Monoclinic Bi2TaSbO8 from first principles

The starting structure is that of LaTaO4 (Cmc2_1), with half of the Ta replaced by Sb and La replaced by Bi in one ordered arrangement.

PBEsol: plane-wave DFT (GPAW), gave the structure
SevenNet-0: machine-learned potential, relaxed for itself

Computing times, on virtual CPUs of a shared server
Method | k-points | One run
PBEsol (GPAW) | 7×7×5 | 6.1 min on 8 CPUs
SevenNet-0 | n/a | under 1 s on 1 CPU
One run is the wall time to compute the 12-atom cell from scratch, at fixed geometry with those k-points, plus any analysis of its bands, orbitals and charges, which differs between methods.

A machine-learned potential finds that this structure, once disturbed, distorts and gains at least 16 meV per atom. Spin-orbit coupling is left out of the properties listed below, though the crystal holds Bi.

The crystal is monoclinic (Cm). Its primitive cell in fractional coordinates:
a, b, c = 7.739, 7.739, 5.537 Å; α, β, γ = 89.58°, 89.58°, 29.46°
O 0.0954 0.0954 0.7293
O 0.9012 0.9012 0.2383
O 0.522 0.522 0.0317
O 0.4811 0.4811 0.5219
O 0.3041 0.3041 0.437
O 0.6972 0.6972 0.9431
O 0.3223 0.3223 0.959
O 0.6803 0.6803 0.4649
Sb 0.4136 0.4136 0.2191
Ta 0.5835 0.5835 0.7192
Bi 0.1875 0.1875 0.1849
Bi 0.8118 0.8118 0.6848

Ta has 6 O at 1.89 to 2.11 Å; Bi has 7 O at 2.22 to 2.88 Å; Sb has 6 O at 1.92 to 2.03 Å.

Property | PBEsol | SevenNet-0
Band gap (eV) | 2.66 | n/a
Formation energy (eV/atom) | −1.831 | −1.836
Volume per atom (Å³) | 13.59 | 14.16
Bulk modulus (GPa) | n/a | 80
Harmonic-mean electron mass (m_e) | 1.007 | n/a

In PBEsol the gap is indirect; the valence edge is mainly O p; the conduction edge is mainly Ta d, Sb s and O p.

At 0 K, SevenNet-0 finds no imaginary vibration in a supercell of 24 atoms.